CrIr3Rh2 (Amm2)

This crystal was built from CrRu5 (Amm2) by replacing 60% of the Ru by Ir in an ordered pattern, then replacing Ru by Rh.

How was it computed?
VASP relaxed the cell in r2SCAN, with PBE PAW potentials (Cr, Rh_pv, Ir), a 500 eV cutoff, Gaussian smearing of 0.1 eV. A copy was also relaxed with PBEsol (GPAW) and the machine-learned potential MACE-MPA-0.

Computing times, on virtual CPUs of a shared AMD EPYC server
Method | k-points | One run
r2SCAN (VASP) | 13×9×13 | not given
r2SCAN (GPAW) | 13×9×13 | 12 min on 8 CPUs
PBEsol (GPAW) | 13×9×13 | 4 min on 8 CPUs
MACE-MPA-0 | n/a | under 1 s on 1 CPU
One run is the wall time to compute the 6-atom cell from scratch, at fixed geometry with those k-points, plus any analysis of its bands, orbitals and charges, which differs between methods.

The properties listed below are for a state with no moment on Cr. The density of states is a broadened average over interpolated bands, and can be 20% or more from the value at the Fermi level itself.

What does the calculation predict?
Property | Method and value
Formation energy (eV/atom) | r2SCAN gives −0.043, PBEsol gives −0.093, MACE-MPA-0 gives −0.081
Volume per atom (Å³) | r2SCAN gives 13.63, PBEsol gives 13.45, MACE-MPA-0 gives 13.86
Bulk modulus (GPa) | MACE-MPA-0 gives 314
Density of states at E_F (states/eV per atom) | r2SCAN gives 0.99, PBEsol gives 1.00

It has no band gap in r2SCAN, and the states at the Fermi level are mainly Ir d and Rh d.

What is known of its stability?
At 0 K, MACE-MPA-0 finds no imaginary vibration in a supercell of 48 atoms.

Where are the atoms?
data_CrIr3Rh2
_symmetry_space_group_name_H-M 'Amm2'
_symmetry_Int_Tables_number 38
_cell_length_a 4.305
_cell_length_b 2.708
_cell_length_c 14.032
_cell_angle_alpha 90
_cell_angle_beta 90
_cell_angle_gamma 90
loop_
_atom_site_label
_atom_site_fract_x
_atom_site_fract_y
_atom_site_fract_z
Cr1 0 0 0.9987
Ir1 0 0 0.6632
Ir2 0 0 0.339
Rh1 0.5 0 0.8917
Ir3 0.5 0 0.5536
Rh2 0.5 0 0.2225